Relaxed structures: AgGaS2

In AgGaS2, a fraction x of the S atoms was replaced by O. Every composition used one cell of 8 atoms with 4 of these sites, and the atoms and the lattice relaxed.

Ag2Ga2S3O (C2), relaxed in PBEsol (VASP):
{"group": "C2", "cell": {"a": 11.064, "b": 5.704, "c": 5.353, "beta": 117.68}, "sites": [["Ag", "4c", 0.1065, 0.8857, 0.8117], ["Ga", "4c", 0.1174, 0.3583, 0.3893], ["O", "2b", 0, 0.2079, 0.5], ["S", "2a", 0, 0.5848, 0], ["S", "4c", 0.2411, 0.1097, 0.2652]]}

Ag2Ga2S3O (C2), relaxed in r2SCAN (VASP):
{"group": "C2", "cell": {"a": 10.983, "b": 5.807, "c": 5.438, "beta": 117.79}, "sites": [["Ag", "4c", 0.106, 0.8895, 0.8099], ["Ga", "4c", 0.117, 0.3586, 0.3873], ["O", "2b", 0, 0.2127, 0.5], ["S", "2a", 0, 0.577, 0], ["S", "4c", 0.2413, 0.1071, 0.2725]]}

AgGaSO (I212121), relaxed in HSE06 (VASP):
{"group": "I2_12_12_1", "cell": {"a": 5.216, "b": 5.896, "c": 9.111}, "sites": [["Ag", "4c", 0, 0.25, 0.595], ["Ga", "4c", 0, 0.25, 0.1047], ["O", "4b", 0.25, 0.3985, 0], ["S", "4a", 0.2179, 0, 0.25]]}

AgGaSO (I212121), relaxed in PBEsol (VASP):
{"group": "I2_12_12_1", "cell": {"a": 5.059, "b": 5.823, "c": 9.081}, "sites": [["Ag", "4c", 0, 0.25, 0.5836], ["Ga", "4c", 0, 0.25, 0.1093], ["O", "4b", 0.25, 0.4069, 0], ["S", "4a", 0.2347, 0, 0.25]]}

AgGaSO (I212121), relaxed in r2SCAN (VASP):
{"group": "I2_12_12_1", "cell": {"a": 5.122, "b": 5.885, "c": 9.101}, "sites": [["Ag", "4c", 0, 0.25, 0.5833], ["Ga", "4c", 0, 0.25, 0.1083], ["O", "4b", 0.25, 0.4026, 0], ["S", "4a", 0.2271, 0, 0.25]]}

Ag2Ga2SO3 (C2), relaxed in PBEsol (VASP):
{"group": "C2", "cell": {"a": 9.782, "b": 4.986, "c": 5.574, "beta": 118.84}, "sites": [["Ag", "4c", 0.16, 0.9139, 0.9001], ["Ga", "4c", 0.1309, 0.3489, 0.4004], ["O", "2b", 0, 0.1703, 0.5], ["O", "4c", 0.2435, 0.6096, 0.6549], ["S", "2a", 0, 0.5847, 0]]}

Ag2Ga2SO3 (C2), relaxed in r2SCAN (VASP):
{"group": "C2", "cell": {"a": 9.766, "b": 5.076, "c": 5.614, "beta": 118.98}, "sites": [["Ag", "4c", 0.1568, 0.916, 0.8972], ["Ga", "4c", 0.1325, 0.3494, 0.402], ["O", "2b", 0, 0.1778, 0.5], ["O", "4c", 0.2443, 0.6079, 0.652], ["S", "2a", 0, 0.5754, 0]]}

AgGaO2 (I-42d), relaxed in HSE06 (VASP):
{"group": "I-42d", "cell": {"a": 5.108, "c": 8.404}, "sites": [["Ag", "4a", 0, 0, 0], ["Ga", "4b", 0, 0, 0.5], ["O", "8d", 0.1608, 0.75, 0.625]]}
